Relaxed structures: HfO2

In HfO2, one Hf atom in 8 was replaced by Cd, W or Pb. All runs used one cell of 24 atoms, in which the atoms and the lattice relaxed.

Cd substituting for Hf in HfO2 (Pnma), 1 in 8, spin-polarized, relaxed in r2SCAN:
24
Lattice="-5.5765 3.3335 0.0122 5.5765 3.3335 -0.0122 0.0142 3.3335 -6.5386" pbc="T T T"
O 0.757 5.878 -6.025
O 0.757 9.123 -6.025
Hf -1.387 5.821 -5.838
Hf 4.189 5.846 -5.85
O 2.682 7.5 -5.523
O -2.963 7.5 -5.421
O -0.055 7.5 -4.399
O -0.113 4.167 -4.339
Hf -4.132 5.841 -4.002
Hf 1.445 5.827 -4.014
O -2.01 5.77 -3.799
O 3.567 5.898 -3.811
O -3.615 4.167 -2.758
O 1.999 4.167 -2.829
Hf -1.405 4.167 -2.566
Cd 4.268 4.167 -2.562
O 0.256 2.704 -2.211
O 0.256 5.63 -2.211
O -2.754 2.55 -0.955
O 2.823 2.451 -0.967
Hf 1.367 4.167 -0.758
Hf -4.178 4.167 -0.666
O -0.74 0.833 -0.457
O -0.844 4.167 -0.479

Cd substituting for Hf in HfO2 (Pnma), 1 in 8, spin-polarized, relaxed in PBEsol:
24
Lattice="-5.5627 3.309 0.022 5.5627 3.309 -0.022 0.0258 3.309 -6.5158" pbc="T T T"
O 0.781 5.817 -6.022
O 0.781 9.074 -6.022
Hf -1.359 5.787 -5.792
Hf 4.204 5.795 -5.814
O 2.685 7.445 -5.515
O -2.935 7.445 -5.388
O -0.069 7.445 -4.392
O -0.117 4.136 -4.33
Hf -4.122 5.796 -3.99
Hf 1.44 5.785 -4.012
O -2.01 5.707 -3.775
O 3.553 5.875 -3.797
O 2.017 4.136 -2.822
O -3.627 4.136 -2.748
Cd 4.269 4.136 -2.574
Hf -1.425 4.136 -2.503
O 0.258 2.694 -2.195
O 0.258 5.579 -2.195
O 2.839 2.401 -0.98
O -2.723 2.562 -0.958
Hf 1.369 4.136 -0.781
Hf -4.185 4.136 -0.671
O -0.756 0.827 -0.457
O -0.817 4.136 -0.457

Cd substituting for Hf in HfO2 (Pnma), 1 in 8, spin-polarized, relaxed in r2SCAN+rVV10:
24
Lattice="-5.5634 3.3179 0.0081 5.5634 3.3179 -0.0081 0.0094 3.3179 -6.5197" pbc="T T T"
O 0.758 5.847 -6.013
O 0.758 9.083 -6.013
Hf -1.383 5.797 -5.812
Hf 4.18 5.816 -5.82
O 2.665 7.465 -5.499
O -2.963 7.465 -5.403
O -0.082 7.465 -4.405
O -0.119 4.147 -4.326
Hf -4.123 5.815 -4
Hf 1.44 5.797 -4.008
O -2.007 5.742 -3.781
O 3.556 5.87 -3.789
O -3.621 4.147 -2.765
O 1.994 4.147 -2.822
Hf -1.417 4.147 -2.537
Cd 4.259 4.147 -2.545
O 0.255 2.686 -2.198
O 0.255 5.609 -2.198
O 2.83 2.426 -0.975
O -2.733 2.551 -0.967
Hf 1.368 4.147 -0.76
Hf -4.178 4.147 -0.679
O -0.746 0.829 -0.45
O -0.831 4.147 -0.471

W substituting for Hf in HfO2 (Pnma), 1 in 8, spin-polarized, relaxed in r2SCAN:
24
Lattice="-5.5257 3.3164 0.0868 5.5257 3.3164 -0.0868 0.1015 3.3164 -6.5249" pbc="T T T"
O 0.788 5.785 -6.006
O 0.788 9.139 -6.006
Hf 4.196 5.793 -5.928
Hf -1.33 5.814 -5.841
O 2.732 7.462 -5.501
O -2.84 7.462 -5.358
O -0.018 7.462 -4.322
O 0.005 4.145 -4.228
Hf 1.503 5.765 -4.004
Hf -4.023 5.843 -3.917
O 3.651 5.785 -3.825
O -1.875 5.822 -3.738
O -3.442 4.145 -2.763
W 4.368 4.145 -2.791
O 2.181 4.145 -2.719
Hf -1.334 4.145 -2.559
O 0.211 2.457 -2.229
O 0.211 5.834 -2.229
O 2.731 2.392 -0.957
O -2.795 2.583 -0.87
Hf -4.211 4.145 -0.668
Hf 1.416 4.145 -0.718
O 4.61 4.145 -0.676
O -0.78 4.145 -0.532

W substituting for Hf in HfO2 (Pnma), 1 in 8, spin-polarized, relaxed in PBEsol:
24
Lattice="-5.5138 3.2881 0.0858 5.5138 3.2881 -0.0858 0.1003 3.2881 -6.509" pbc="T T T"
O 0.785 5.734 -6.001
O 0.785 9.063 -6.001
Hf 4.189 5.745 -5.902
Hf -1.325 5.763 -5.816
O 2.712 7.398 -5.471
O -2.846 7.398 -5.335
O -0.019 7.398 -4.308
O -0.004 4.11 -4.226
Hf 1.506 5.715 -4.012
Hf -4.007 5.793 -3.926
O 3.65 5.729 -3.81
O -1.864 5.779 -3.724
O -3.437 4.11 -2.759
W 4.36 4.11 -2.773
O 2.185 4.11 -2.716
Hf -1.335 4.11 -2.535
O 0.217 2.442 -2.222
O 0.217 5.779 -2.222
O 2.729 2.369 -0.955
O -2.785 2.563 -0.869
Hf -4.212 4.11 -0.685
Hf 1.407 4.11 -0.728
O 4.59 4.11 -0.682
O -0.779 4.11 -0.519

W substituting for Hf in HfO2 (Pnma), 1 in 8, spin-polarized, relaxed in r2SCAN+rVV10:
24
Lattice="-5.5154 3.3015 0.0823 5.5154 3.3015 -0.0823 0.0964 3.3015 -6.498" pbc="T T T"
O 0.791 5.758 -5.991
O 0.791 9.099 -5.991
Hf 4.193 5.769 -5.889
Hf -1.323 5.786 -5.807
O 2.715 7.428 -5.471
O -2.844 7.428 -5.328
O -0.031 7.428 -4.316
O -0.016 4.127 -4.225
Hf 1.498 5.737 -3.995
Hf -4.017 5.818 -3.913
O 3.638 5.761 -3.797
O -1.877 5.794 -3.715
O -3.453 4.127 -2.759
W 4.356 4.127 -2.771
O 2.171 4.127 -2.709
Hf -1.349 4.127 -2.528
O 0.209 2.454 -2.216
O 0.209 5.8 -2.216
O 2.744 2.371 -0.963
O -2.771 2.581 -0.881
Hf -4.204 4.127 -0.676
Hf 1.412 4.127 -0.722
O 4.6 4.127 -0.665
O -0.772 4.127 -0.515

Pb substituting for Hf in HfO2 (Pnma), 1 in 8, relaxed in r2SCAN:
24
Lattice="-5.569 3.3497 0.0368 5.569 3.3497 -0.0368 0.043 3.3497 -6.5071" pbc="T T T"
O 0.807 5.861 -6.007
O 0.807 9.212 -6.007
Hf -1.356 5.863 -5.796
Hf 4.213 5.861 -5.833
O 2.718 7.537 -5.547
O -2.868 7.537 -5.4
O -0.089 4.187 -4.304
O -0.088 7.537 -4.333
Hf 1.429 5.846 -3.974
Hf -4.139 5.878 -3.937
O -2.002 5.796 -3.761
O 3.566 5.928 -3.798
O 2.055 4.187 -2.765
O -3.601 4.187 -2.746
Pb 4.235 4.187 -2.607
Hf -1.4 4.187 -2.518
O 0.188 2.635 -2.209
O 0.188 5.739 -2.209
O 2.877 2.431 -1.012
O -2.692 2.593 -0.975
Hf 1.356 4.187 -0.732
Hf -4.14 4.187 -0.65
O -0.765 0.837 -0.509
O -0.785 4.187 -0.46

Pb substituting for Hf in HfO2 (Pnma), 1 in 8, relaxed in PBEsol:
24
Lattice="-5.5587 3.3271 0.0312 5.5587 3.3271 -0.0312 0.0365 3.3271 -6.494" pbc="T T T"
O 0.804 5.822 -6.003
O 0.804 9.15 -6.003
Hf -1.351 5.823 -5.771
Hf 4.208 5.822 -5.802
O 2.699 7.486 -5.524
O -2.875 7.486 -5.386
O -0.102 4.159 -4.303
O -0.095 7.486 -4.336
Hf 1.428 5.808 -3.981
Hf -4.131 5.837 -3.95
O -2.003 5.753 -3.752
O 3.555 5.892 -3.783
O 2.036 4.159 -2.766
O -3.605 4.159 -2.748
Pb 4.221 4.159 -2.583
Hf -1.41 4.159 -2.494
O 0.191 2.62 -2.201
O 0.191 5.698 -2.201
O 2.882 2.413 -1.013
O -2.677 2.578 -0.982
Hf -4.139 4.159 -0.665
Hf 1.35 4.159 -0.742
O -0.762 0.832 -0.49
O -0.782 4.159 -0.451

Pb substituting for Hf in HfO2 (Pnma), 1 in 8, relaxed in r2SCAN+rVV10:
24
Lattice="-5.5596 3.333 0.0328 5.5596 3.333 -0.0328 0.0385 3.333 -6.4864" pbc="T T T"
O 0.805 5.831 -5.995
O 0.805 9.168 -5.995
Hf -1.351 5.834 -5.769
Hf 4.209 5.831 -5.802
O 2.7 7.499 -5.516
O -2.874 7.499 -5.379
O -0.1 4.166 -4.297
O -0.097 7.499 -4.328
Hf 1.429 5.818 -3.97
Hf -4.131 5.848 -3.937
O 3.56 5.897 -3.777
O -1.999 5.769 -3.744
O 2.044 4.166 -2.759
O -3.599 4.166 -2.745
Pb 4.223 4.166 -2.587
Hf -1.406 4.166 -2.498
O 0.19 2.615 -2.197
O 0.19 5.718 -2.197
O 2.882 2.418 -1.015
O -2.678 2.582 -0.982
Hf -4.141 4.166 -0.662
Hf 1.354 4.166 -0.735
O -0.769 0.833 -0.499
O -0.781 4.166 -0.454
